Relaxed structures: Bi4AsO4I

A uniaxial stress strained Bi4AsO4I along [100]. Positive strain is tensile. Indices refer to the conventional cell of the ordered crystal (C2/m). The atoms and the rest of the lattice relaxed, so that the only stress is the imposed one.

Bi4AsO4I (C2/m), +0.75% uniaxial strain along [100], relaxed in PBEsol (Quantum ESPRESSO):
{"group": "C2/m", "cell": {"a": 12.973, "b": 3.896, "c": 8.093, "beta": 106.06}, "sites": [["As", "2a", 0, 0, 0], ["Bi", "4i", 0.136, 0.5, 0.861], ["Bi", "4i", 0.1632, 0.5, 0.3243], ["I", "2c", 0, 0, 0.5], ["O", "4i", 0.2426, 0.5, 0.6207], ["O", "4i", 0.2462, 0, 0.8787]]}

Bi4AsO4I (C2/m), +1.5% uniaxial strain along [100], relaxed in PBEsol (Quantum ESPRESSO):
{"group": "C2/m", "cell": {"a": 13.07, "b": 3.889, "c": 8.085, "beta": 106.14}, "sites": [["As", "2a", 0, 0, 0], ["Bi", "4i", 0.1363, 0.5, 0.8607], ["Bi", "4i", 0.1633, 0.5, 0.324], ["I", "2c", 0, 0, 0.5], ["O", "4i", 0.2426, 0.5, 0.6209], ["O", "4i", 0.2463, 0, 0.8787]]}

Bi4AsO4I (C2/m), +2.25% uniaxial strain along [100], relaxed in PBEsol (Quantum ESPRESSO):
{"group": "C2/m", "cell": {"a": 13.166, "b": 3.882, "c": 8.078, "beta": 106.24}, "sites": [["As", "2a", 0, 0, 0], ["Bi", "4i", 0.1367, 0.5, 0.8603], ["Bi", "4i", 0.1635, 0.5, 0.3236], ["I", "2c", 0, 0, 0.5], ["O", "4i", 0.2426, 0.5, 0.621], ["O", "4i", 0.2463, 0, 0.8786]]}

Bi4AsO4I (C2/m), +2.25% uniaxial strain along [100], other dimensions held, relaxed in PBEsol (Quantum ESPRESSO):
{"group": "C2/m", "cell": {"a": 13.166, "b": 3.903, "c": 8.115, "beta": 106.32}, "sites": [["As", "2a", 0, 0, 0], ["Bi", "4i", 0.1367, 0.5, 0.8619], ["Bi", "4i", 0.1643, 0.5, 0.3245], ["I", "2c", 0, 0, 0.5], ["O", "4i", 0.2429, 0.5, 0.6204], ["O", "4i", 0.2461, 0, 0.8784]]}
